Relaxed structures: C6H13ClN2

Hydrostatic pressure was applied to C6H13ClN2. The atoms and the lattice relaxed at each pressure.

C6H13ClN2 (Cmc21), relaxed in r2SCAN+D3(BJ) (our DFT code) (doubtful: two programs disagree under rVV10):
{"group": "Cmc2_1", "cell": {"a": 7.086, "b": 10.052, "c": 9.933}, "sites": [["C", "4a", 0, 0.038, 0.8425], ["C", "4a", 0, 0.1699, 0.763], ["C", "8b", 0.1678, 0.1382, 0.025], ["C", "8b", 0.1733, 0.272, 0.9489], ["Cl", "4a", 0, 0.4385, 0.2479], ["H", "4a", 0, 0.3738, 0.8146], ["H", "8b", 0.1259, 0.0183, 0.3165], ["H", "8b", 0.1261, 0.1803, 0.7016], ["H", "8b", 0.1633, 0.1556, 0.1332], ["H", "8b", 0.1707, 0.3574, 0.0163], ["H", "8b", 0.2061, 0.2228, 0.3813], ["H", "8b", 0.2065, 0.4196, 0.5016], ["N", "4a", 0, 0.0611, 0.9882], ["N", "4a", 0, 0.2804, 0.8633]]}

C6H13ClN2 (Cmc21), relaxed in rVV10 (our DFT code) (doubtful: two programs disagree under rVV10):
{"group": "Cmc2_1", "cell": {"a": 7.069, "b": 10.059, "c": 9.965}, "sites": [["C", "4a", 0, 0.037, 0.8407], ["C", "4a", 0, 0.1703, 0.762], ["C", "8b", 0.1698, 0.1367, 0.0252], ["C", "8b", 0.1757, 0.2718, 0.95], ["Cl", "4a", 0, 0.435, 0.2468], ["H", "4a", 0, 0.3753, 0.8154], ["H", "8b", 0.1271, 0.0196, 0.3142], ["H", "8b", 0.1274, 0.1813, 0.7005], ["H", "8b", 0.1651, 0.1533, 0.134], ["H", "8b", 0.1733, 0.3571, 0.0184], ["H", "8b", 0.2026, 0.2225, 0.382], ["H", "8b", 0.2033, 0.4214, 0.5015], ["N", "4a", 0, 0.0591, 0.9876], ["N", "4a", 0, 0.2812, 0.8639]]}

C6H13ClN2 (Cmc21), relaxed in LDA (VASP):
{"group": "Cmc2_1", "cell": {"a": 6.828, "b": 9.831, "c": 9.59}, "sites": [["C", "4a", 0, 0.0383, 0.8404], ["C", "4a", 0, 0.1724, 0.7589], ["C", "8b", 0.1726, 0.1401, 0.0283], ["C", "8b", 0.1786, 0.2756, 0.9492], ["Cl", "4a", 0, 0.4321, 0.248], ["H", "4a", 0, 0.3825, 0.8108], ["H", "8b", 0.1326, 0.0201, 0.3129], ["H", "8b", 0.1329, 0.1825, 0.6943], ["H", "8b", 0.1669, 0.1586, 0.142], ["H", "8b", 0.1783, 0.3645, 0.0198], ["H", "8b", 0.1945, 0.2204, 0.3778], ["H", "8b", 0.1945, 0.4199, 0.5049], ["N", "4a", 0, 0.0623, 0.9899], ["N", "4a", 0, 0.2843, 0.8618]]}

C6H13ClN2 (Cmc21), relaxed in r2SCAN+D4 (VASP):
{"group": "Cmc2_1", "cell": {"a": 7.065, "b": 10.054, "c": 9.898}, "sites": [["C", "4a", 0, 0.0386, 0.8422], ["C", "4a", 0, 0.1705, 0.7623], ["C", "8b", 0.1685, 0.1391, 0.0256], ["C", "8b", 0.1741, 0.2728, 0.9489], ["Cl", "4a", 0, 0.4388, 0.248], ["H", "4a", 0, 0.3749, 0.814], ["H", "8b", 0.1265, 0.0178, 0.3162], ["H", "8b", 0.1267, 0.1808, 0.7005], ["H", "8b", 0.1636, 0.1568, 0.1344], ["H", "8b", 0.1717, 0.3585, 0.0164], ["H", "8b", 0.2048, 0.2222, 0.3808], ["H", "8b", 0.2051, 0.4188, 0.5024], ["N", "4a", 0, 0.0619, 0.9887], ["N", "4a", 0, 0.2812, 0.8629]]}

C6H13ClN2 (Cmc21), relaxed in HSE06+D3(BJ) (our DFT code):
{"group": "Cmc2_1", "cell": {"a": 7.161, "b": 10.066, "c": 9.985}, "sites": [["C", "4a", 0, 0.0382, 0.8435], ["C", "4a", 0, 0.1694, 0.7648], ["C", "8b", 0.1652, 0.1378, 0.0238], ["C", "8b", 0.1703, 0.2709, 0.9485], ["Cl", "4a", 0, 0.4406, 0.248], ["H", "4a", 0, 0.3721, 0.8154], ["H", "8b", 0.1243, 0.0183, 0.3175], ["H", "8b", 0.1244, 0.1795, 0.7033], ["H", "8b", 0.1616, 0.1552, 0.1315], ["H", "8b", 0.1683, 0.3559, 0.0158], ["H", "8b", 0.2099, 0.2236, 0.3816], ["H", "8b", 0.2103, 0.4197, 0.5007], ["N", "4a", 0, 0.0615, 0.9875], ["N", "4a", 0, 0.2792, 0.8639]]}

C6H13ClN2 (Cmc21), relaxed in rev-vdW-DF2 (CP2K):
{"group": "Cmc2_1", "cell": {"a": 7.074, "b": 10.093, "c": 9.928}, "sites": [["C", "4a", 0, 0.0388, 0.8416], ["C", "4a", 0, 0.171, 0.7616], ["C", "8b", 0.1692, 0.1392, 0.0258], ["C", "8b", 0.1751, 0.2732, 0.9492], ["Cl", "4a", 0, 0.4374, 0.2482], ["H", "4a", 0, 0.3768, 0.8136], ["H", "8b", 0.1274, 0.0178, 0.3153], ["H", "8b", 0.1277, 0.1815, 0.6997], ["H", "8b", 0.164, 0.1567, 0.1352], ["H", "8b", 0.1726, 0.3591, 0.0173], ["H", "8b", 0.2029, 0.2218, 0.3808], ["H", "8b", 0.2034, 0.4189, 0.5026], ["N", "4a", 0, 0.0617, 0.9886], ["N", "4a", 0, 0.2819, 0.8628]]}

C6H13ClN2 (Cmc21), at 1 GPa, relaxed in r2SCAN+D3(BJ) (our DFT code) (doubtful: two programs disagree under rVV10):
{"group": "Cmc2_1", "cell": {"a": 6.894, "b": 10.025, "c": 9.596}, "sites": [["C", "4a", 0, 0.0352, 0.8446], ["C", "4a", 0, 0.1645, 0.758], ["C", "8b", 0.1719, 0.1413, 0.0304], ["C", "8b", 0.1782, 0.2722, 0.9464], ["Cl", "4a", 0, 0.4383, 0.2465], ["H", "4a", 0, 0.3708, 0.8059], ["H", "8b", 0.1294, 0.0218, 0.3196], ["H", "8b", 0.1297, 0.1726, 0.6943], ["H", "8b", 0.1654, 0.163, 0.1415], ["H", "8b", 0.177, 0.3604, 0.0125], ["H", "8b", 0.1982, 0.2262, 0.3759], ["H", "8b", 0.1984, 0.4174, 0.5096], ["N", "4a", 0, 0.0626, 0.9947], ["N", "4a", 0, 0.2783, 0.858]]}

C6H13ClN2 (Cmc21), at 1 GPa, relaxed in rVV10 (our DFT code) (doubtful: two programs disagree under rVV10):
{"group": "Cmc2_1", "cell": {"a": 6.906, "b": 10.029, "c": 9.668}, "sites": [["C", "4a", 0, 0.0338, 0.8426], ["C", "4a", 0, 0.1649, 0.7576], ["C", "8b", 0.1734, 0.1388, 0.0299], ["C", "8b", 0.1798, 0.2716, 0.9479], ["Cl", "4a", 0, 0.4356, 0.2457], ["H", "4a", 0, 0.3722, 0.8077], ["H", "8b", 0.13, 0.0234, 0.317], ["H", "8b", 0.1303, 0.1738, 0.6941], ["H", "8b", 0.1673, 0.1593, 0.1413], ["H", "8b", 0.1783, 0.3594, 0.0152], ["H", "8b", 0.1959, 0.2258, 0.3774], ["H", "8b", 0.1964, 0.4201, 0.5083], ["N", "4a", 0, 0.0597, 0.9934], ["N", "4a", 0, 0.2787, 0.8592]]}

C6H13ClN2 (Cmc21), at 1 GPa, relaxed in r2SCAN+D4 (VASP):
{"group": "Cmc2_1", "cell": {"a": 6.885, "b": 10.02, "c": 9.578}, "sites": [["C", "4a", 0, 0.035, 0.8444], ["C", "4a", 0, 0.1645, 0.7575], ["C", "8b", 0.1724, 0.1414, 0.0307], ["C", "8b", 0.1787, 0.2724, 0.9465], ["Cl", "4a", 0, 0.439, 0.2467], ["H", "4a", 0, 0.3714, 0.8055], ["H", "8b", 0.1298, 0.0221, 0.3193], ["H", "8b", 0.13, 0.1725, 0.6936], ["H", "8b", 0.1657, 0.1633, 0.1423], ["H", "8b", 0.1775, 0.361, 0.0126], ["H", "8b", 0.1974, 0.226, 0.3757], ["H", "8b", 0.1975, 0.4173, 0.5101], ["N", "4a", 0, 0.0626, 0.9949], ["N", "4a", 0, 0.2785, 0.8577]]}

C6H13ClN2 (Cmc21), at 1 GPa, relaxed in HSE06+D3(BJ) (our DFT code):
{"group": "Cmc2_1", "cell": {"a": 6.938, "b": 10.011, "c": 9.649}, "sites": [["C", "4a", 0, 0.0356, 0.8449], ["C", "4a", 0, 0.1651, 0.7598], ["C", "8b", 0.17, 0.1404, 0.0289], ["C", "8b", 0.1759, 0.2714, 0.9466], ["Cl", "4a", 0, 0.4394, 0.2458], ["H", "4a", 0, 0.3704, 0.8077], ["H", "8b", 0.1283, 0.0216, 0.3195], ["H", "8b", 0.1285, 0.1732, 0.6963], ["H", "8b", 0.1644, 0.1617, 0.1395], ["H", "8b", 0.175, 0.3591, 0.0131], ["H", "8b", 0.2009, 0.2263, 0.3769], ["H", "8b", 0.2011, 0.418, 0.5081], ["N", "4a", 0, 0.0626, 0.9932], ["N", "4a", 0, 0.2778, 0.8592]]}

C6H13ClN2 (Cmc21), at 2 GPa, relaxed in r2SCAN+D3(BJ) (our DFT code) (doubtful: two programs disagree under rVV10):
{"group": "Cmc2_1", "cell": {"a": 6.765, "b": 9.972, "c": 9.406}, "sites": [["C", "4a", 0, 0.0333, 0.8451], ["C", "4a", 0, 0.162, 0.755], ["C", "8b", 0.1749, 0.1422, 0.0332], ["C", "8b", 0.1815, 0.2723, 0.9456], ["Cl", "4a", 0, 0.4378, 0.2459], ["H", "4a", 0, 0.37, 0.8016], ["H", "8b", 0.1318, 0.0241, 0.3203], ["H", "8b", 0.1321, 0.169, 0.6902], ["H", "8b", 0.1674, 0.1657, 0.1461], ["H", "8b", 0.1805, 0.362, 0.0113], ["H", "8b", 0.1927, 0.2276, 0.3737], ["H", "8b", 0.1928, 0.4169, 0.5134], ["N", "4a", 0, 0.0625, 0.9978], ["N", "4a", 0, 0.2774, 0.8554]]}

C6H13ClN2 (Cmc21), at 2 GPa, relaxed in rVV10 (our DFT code) (doubtful: two programs disagree under rVV10):
{"group": "Cmc2_1", "cell": {"a": 6.772, "b": 9.964, "c": 9.535}, "sites": [["C", "4a", 0, 0.0332, 0.8421], ["C", "4a", 0, 0.1646, 0.7555], ["C", "8b", 0.1765, 0.1394, 0.0318], ["C", "8b", 0.1834, 0.2724, 0.9478], ["Cl", "4a", 0, 0.4345, 0.2443], ["H", "4a", 0, 0.3735, 0.8057], ["H", "8b", 0.1326, 0.0243, 0.3162], ["H", "8b", 0.1329, 0.1731, 0.6913], ["H", "8b", 0.1693, 0.1607, 0.1445], ["H", "8b", 0.1825, 0.3612, 0.0154], ["H", "8b", 0.1902, 0.226, 0.3763], ["H", "8b", 0.1905, 0.4199, 0.5107], ["N", "4a", 0, 0.0596, 0.9948], ["N", "4a", 0, 0.2794, 0.8581]]}

C6H13ClN2 (Cmc21), at 2 GPa, relaxed in r2SCAN+D4 (VASP):
{"group": "Cmc2_1", "cell": {"a": 6.756, "b": 9.966, "c": 9.403}, "sites": [["C", "4a", 0, 0.0332, 0.8449], ["C", "4a", 0, 0.162, 0.7548], ["C", "8b", 0.1753, 0.1422, 0.0334], ["C", "8b", 0.182, 0.2725, 0.9457], ["Cl", "4a", 0, 0.4384, 0.246], ["H", "4a", 0, 0.3707, 0.8015], ["H", "8b", 0.1322, 0.0243, 0.32], ["H", "8b", 0.1324, 0.1691, 0.6898], ["H", "8b", 0.1677, 0.1658, 0.1465], ["H", "8b", 0.1811, 0.3625, 0.0114], ["H", "8b", 0.1919, 0.2275, 0.3736], ["H", "8b", 0.1919, 0.417, 0.5137], ["N", "4a", 0, 0.0623, 0.9978], ["N", "4a", 0, 0.2777, 0.8553]]}

C6H13ClN2 (Cmc21), at 2 GPa, relaxed in HSE06+D3(BJ) (our DFT code):
{"group": "Cmc2_1", "cell": {"a": 6.792, "b": 9.943, "c": 9.463}, "sites": [["C", "4a", 0, 0.0339, 0.845], ["C", "4a", 0, 0.1632, 0.757], ["C", "8b", 0.1733, 0.1411, 0.0316], ["C", "8b", 0.1797, 0.2718, 0.9459], ["Cl", "4a", 0, 0.4379, 0.2452], ["H", "4a", 0, 0.3703, 0.804], ["H", "8b", 0.131, 0.0236, 0.3196], ["H", "8b", 0.1312, 0.1705, 0.6923], ["H", "8b", 0.1666, 0.1639, 0.1439], ["H", "8b", 0.1794, 0.3609, 0.0124], ["H", "8b", 0.1948, 0.2274, 0.3747], ["H", "8b", 0.1949, 0.4178, 0.5116], ["N", "4a", 0, 0.0623, 0.9959], ["N", "4a", 0, 0.2775, 0.857]]}

C6H13ClN2 (Cmc21), at 3 GPa, relaxed in r2SCAN+D3(BJ) (our DFT code):
{"group": "Cmc2_1", "cell": {"a": 6.661, "b": 9.917, "c": 9.284}, "sites": [["C", "4a", 0, 0.0321, 0.845], ["C", "4a", 0, 0.1608, 0.7531], ["C", "8b", 0.1773, 0.1425, 0.0349], ["C", "8b", 0.1841, 0.2726, 0.9453], ["Cl", "4a", 0, 0.4369, 0.2456], ["H", "4a", 0, 0.3701, 0.7991], ["H", "8b", 0.1338, 0.0255, 0.3202], ["H", "8b", 0.134, 0.1673, 0.6875], ["H", "8b", 0.1691, 0.167, 0.149], ["H", "8b", 0.1833, 0.3633, 0.011], ["H", "8b", 0.1882, 0.2281, 0.3725], ["H", "8b", 0.1882, 0.4169, 0.5157], ["N", "4a", 0, 0.0621, 0.9995], ["N", "4a", 0, 0.2772, 0.8539]]}

C6H13ClN2 (Cmc21), at 3 GPa, relaxed in rVV10 (our DFT code):
{"group": "Cmc2_1", "cell": {"a": 6.679, "b": 9.938, "c": 9.38}, "sites": [["C", "4a", 0, 0.0309, 0.8433], ["C", "4a", 0, 0.161, 0.7531], ["C", "8b", 0.1787, 0.1401, 0.0343], ["C", "8b", 0.1857, 0.2718, 0.9465], ["Cl", "4a", 0, 0.4352, 0.2442], ["H", "4a", 0, 0.3712, 0.8012], ["H", "8b", 0.1343, 0.0269, 0.318], ["H", "8b", 0.1346, 0.1683, 0.6879], ["H", "8b", 0.1708, 0.1635, 0.1483], ["H", "8b", 0.1849, 0.3621, 0.0133], ["H", "8b", 0.1862, 0.2281, 0.3739], ["H", "8b", 0.1864, 0.4196, 0.5143], ["N", "4a", 0, 0.0594, 0.9981], ["N", "4a", 0, 0.2775, 0.8553]]}

C6H13ClN2 (Cmc21), at 3 GPa, relaxed in LDA (VASP):
{"group": "Cmc2_1", "cell": {"a": 6.494, "b": 9.723, "c": 9.108}, "sites": [["C", "4a", 0, 0.0317, 0.8432], ["C", "4a", 0, 0.1628, 0.7513], ["C", "8b", 0.1804, 0.1422, 0.0364], ["C", "8b", 0.1876, 0.2743, 0.9459], ["Cl", "4a", 0, 0.433, 0.2447], ["H", "4a", 0, 0.3777, 0.7981], ["H", "8b", 0.1393, 0.0278, 0.3167], ["H", "8b", 0.1394, 0.1693, 0.6834], ["H", "8b", 0.1715, 0.1671, 0.1546], ["H", "8b", 0.1791, 0.4193, 0.5173], ["H", "8b", 0.1797, 0.2276, 0.3702], ["H", "8b", 0.1898, 0.368, 0.0142], ["N", "4a", 0, 0.0614, 0.9995], ["N", "4a", 0, 0.2798, 0.8541]]}

C6H13ClN2 (Cmc21), at 3 GPa, relaxed in r2SCAN+D4 (VASP):
{"group": "Cmc2_1", "cell": {"a": 6.656, "b": 9.912, "c": 9.283}, "sites": [["C", "4a", 0, 0.0322, 0.8447], ["C", "4a", 0, 0.161, 0.7528], ["C", "8b", 0.1777, 0.1426, 0.0351], ["C", "8b", 0.1845, 0.2729, 0.9454], ["Cl", "4a", 0, 0.4374, 0.2457], ["H", "4a", 0, 0.371, 0.7992], ["H", "8b", 0.1341, 0.0256, 0.3198], ["H", "8b", 0.1343, 0.1676, 0.6871], ["H", "8b", 0.1693, 0.1671, 0.1494], ["H", "8b", 0.1838, 0.3638, 0.0112], ["H", "8b", 0.1874, 0.4169, 0.5159], ["H", "8b", 0.1875, 0.2278, 0.3725], ["N", "4a", 0, 0.062, 0.9995], ["N", "4a", 0, 0.2777, 0.8539]]}

C6H13ClN2 (Cmc21), at 3 GPa, relaxed in HSE06+D3(BJ) (our DFT code):
{"group": "Cmc2_1", "cell": {"a": 6.677, "b": 9.886, "c": 9.328}, "sites": [["C", "4a", 0, 0.0325, 0.8451], ["C", "4a", 0, 0.1617, 0.7549], ["C", "8b", 0.176, 0.1414, 0.0335], ["C", "8b", 0.1826, 0.2719, 0.9455], ["Cl", "4a", 0, 0.4369, 0.2446], ["H", "4a", 0, 0.3702, 0.8013], ["H", "8b", 0.1332, 0.0254, 0.3197], ["H", "8b", 0.1335, 0.1684, 0.6894], ["H", "8b", 0.1686, 0.1654, 0.1472], ["H", "8b", 0.1828, 0.3622, 0.0118], ["H", "8b", 0.1898, 0.4179, 0.5141], ["H", "8b", 0.1898, 0.2284, 0.3732], ["N", "4a", 0, 0.0618, 0.9979], ["N", "4a", 0, 0.2771, 0.8554]]}

C6H13ClN2 (Cmc21), at 3 GPa, relaxed in rev-vdW-DF2 (CP2K):
{"group": "Cmc2_1", "cell": {"a": 6.669, "b": 9.934, "c": 9.351}, "sites": [["C", "4a", 0, 0.0323, 0.8438], ["C", "4a", 0, 0.162, 0.7529], ["C", "8b", 0.1784, 0.142, 0.0347], ["C", "8b", 0.1856, 0.2731, 0.946], ["Cl", "4a", 0, 0.4357, 0.2452], ["H", "4a", 0, 0.3734, 0.8002], ["H", "8b", 0.135, 0.0257, 0.3185], ["H", "8b", 0.1352, 0.1689, 0.6873], ["H", "8b", 0.1697, 0.1659, 0.1492], ["H", "8b", 0.185, 0.3642, 0.0125], ["H", "8b", 0.1858, 0.2276, 0.3729], ["H", "8b", 0.1858, 0.4179, 0.5153], ["N", "4a", 0, 0.0611, 0.9986], ["N", "4a", 0, 0.2786, 0.8547]]}
